Relaxed structures: MgZn5O6

Films of MgZn5O6 with (10-10) faces were cut to different thicknesses. Each has the bulk's composition, and bare surfaces. Indices refer to the conventional cell of the ordered crystal (P31m). On the hexagonal axes of the simpler crystal in which Mg and Zn aren't told apart, (10-10) is of the type {11-20}. The in-plane lattice was held at the bulk's, and all atoms relaxed.

MgZn5O6 (P31m), relaxed in PBEsol (Quantum ESPRESSO):
{"group": "P31m", "cell": {"a": 5.609, "c": 5.201}, "sites": [["Mg", "1a", 0, 0, 0.0004], ["O", "1a", 0, 0, 0.3803], ["O", "2b", "1/3", "2/3", 0.3795], ["O", "3c", 0, 0.6675, 0.881], ["Zn", "2b", "1/3", "2/3", 0.9979], ["Zn", "3c", 0, 0.6662, 0.5011]]}

The (10-10) surface of MgZn5O6 (P31m), 4.9 Å film, relaxed in PBEsol (Quantum ESPRESSO):
12
Lattice="5.6086 0 0 0 5.2014 0 0 0 16.2463" pbc="T T F"
O 1.943 0.674 6.516
O 5.526 3.279 6.488
Zn 1.608 2.491 6.708
Zn 0.254 5.1 6.701
Mg 2.894 0.047 8.123
O 4.74 0.679 8.123
Zn 4.608 2.651 8.123
O 2.747 3.277 8.123
Zn 1.608 2.491 9.538
Zn 0.254 5.1 9.545
O 1.943 0.674 9.73
O 5.526 3.279 9.758

The (10-10) surface of MgZn5O6 (P31m), 9.7 Å film, relaxed in PBEsol (Quantum ESPRESSO):
24
Lattice="5.6086 0 0 0 5.2014 0 0 0 21.11" pbc="T T F"
O 1.906 0.658 6.514
O 5.545 3.259 6.474
Zn 0.224 5.082 6.735
Zn 1.621 2.477 6.756
Mg 2.854 0.019 8.081
O 4.703 0.648 8.125
Zn 4.636 2.619 8.067
O 2.777 3.251 8.125
O 1.908 0.636 9.725
O 5.592 3.245 9.724
Zn 0.03 0.031 9.764
Zn 1.857 2.617 9.775
Zn 2.834 0.031 11.346
Zn 4.661 2.617 11.335
O 4.712 0.636 11.385
O 2.787 3.245 11.386
Mg 0.05 0.019 13.029
O 1.898 0.648 12.985
Zn 1.832 2.619 13.043
O 5.582 3.251 12.985
Zn 4.425 2.477 14.354
Zn 3.028 5.082 14.375
O 4.71 0.658 14.596
O 2.741 3.259 14.636

The (10-10) surface of MgZn5O6 (P31m), 14.6 Å film, relaxed in PBEsol (Quantum ESPRESSO):
36
Lattice="5.6086 0 0 0 5.2014 0 0 0 25.9737" pbc="T T F"
O 1.9 0.652 6.51
O 5.544 3.253 6.475
Zn 1.622 2.473 6.749
Zn 0.217 5.079 6.729
Mg 2.847 0.014 8.08
O 4.695 0.643 8.119
Zn 4.637 2.614 8.07
O 2.778 3.245 8.119
O 1.898 0.628 9.724
O 5.593 3.237 9.727
Zn 0.021 0.022 9.754
Zn 1.857 2.607 9.762
Zn 2.815 0.025 11.358
O 4.69 0.631 11.369
Zn 4.677 2.611 11.355
O 2.804 3.239 11.366
Mg 0.011 0.01 12.987
O 1.879 0.628 12.987
Zn 1.873 2.606 12.987
O 5.608 3.233 12.987
Zn 2.815 0.025 14.616
O 4.69 0.631 14.605
Zn 4.677 2.611 14.618
O 2.804 3.239 14.607
Zn 0.021 0.022 16.22
O 1.898 0.628 16.25
Zn 1.857 2.607 16.212
O 5.593 3.237 16.247
Mg 2.847 0.014 17.894
O 4.695 0.643 17.855
Zn 4.637 2.614 17.903
O 2.778 3.245 17.855
Zn 1.622 2.473 19.225
Zn 0.217 5.079 19.245
O 1.9 0.652 19.463
O 5.544 3.253 19.499
